Relaxed structures: ZnSiO3

Films of ZnSiO3 with (100) faces were cut to different thicknesses. Each has the bulk's composition, and bare surfaces. Indices refer to the conventional cell of the ordered crystal (C2/m). The in-plane lattice was held at the bulk's, and all atoms relaxed.

The (100) surface of ZnSiO3 (C2/m), 5.9 Å film, relaxed in PBE (Quantum ESPRESSO):
10
Lattice="5.8157 0 0 0 2.8526 0 0 0 18.3641" pbc="T T F"
O 3.117 0 6.222
Si 2.981 1.426 7.072
O 1.487 1.426 7.763
O 4.298 1.426 8.118
Zn 0.149 0 8.194
O 5.664 0 10.246
Zn 3.997 1.426 10.17
O 2.659 0 10.601
Si 1.165 0 11.292
O 1.029 1.426 12.142

The (100) surface of ZnSiO3 (C2/m), 11.8 Å film, relaxed in PBE (Quantum ESPRESSO):
20
Lattice="5.8157 0 0 0 2.8526 0 0 0 24.2866" pbc="T T F"
O 3.319 1.426 6.543
Zn 4.633 0 6.998
O 0.975 0 7.402
Si 2.091 1.426 7.849
O 3.092 0 8.527
O 1.647 1.426 9.781
Si 2.98 0 10.296
O 4.053 1.426 10.345
Zn 0.089 1.426 11.092
O 2.507 0 11.88
O 5.785 0 12.407
Zn 2.387 1.426 13.195
O 4.239 1.426 13.942
Si 5.312 0 13.99
O 0.83 1.426 14.506
O 5.2 0 15.759
Si 0.385 1.426 16.438
O 1.501 0 16.885
Zn 3.659 0 17.289
O 4.973 1.426 17.743

The (100) surface of ZnSiO3 (C2/m), 17.8 Å film, relaxed in PBE (Quantum ESPRESSO):
30
Lattice="5.8157 0 0 0 2.8526 0 0 0 30.2091" pbc="T T F"
O 3.27 1.426 6.557
Zn 4.583 0 7.015
O 0.927 0 7.417
Si 2.041 1.426 7.862
O 3.047 0 8.538
O 1.602 1.426 9.796
Si 2.939 0 10.302
O 4.005 1.426 10.367
Zn 0.074 1.426 11.147
O 2.419 0 11.887
O 5.575 0 12.422
Zn 2.674 1.426 13.176
Si 5.448 0 14.075
O 4.35 1.426 14.202
O 0.956 1.426 14.307
O 5.666 0 15.902
O 2.272 0 16.007
Si 1.175 1.426 16.134
Zn 3.948 0 17.033
O 1.047 1.426 17.787
O 4.203 1.426 18.322
Zn 0.732 0 19.062
O 2.617 0 19.842
Si 3.683 1.426 19.907
O 5.021 0 20.413
O 3.576 1.426 21.671
Si 4.581 0 22.348
O 5.695 1.426 22.792
Zn 2.039 1.426 23.194
O 3.353 0 23.653
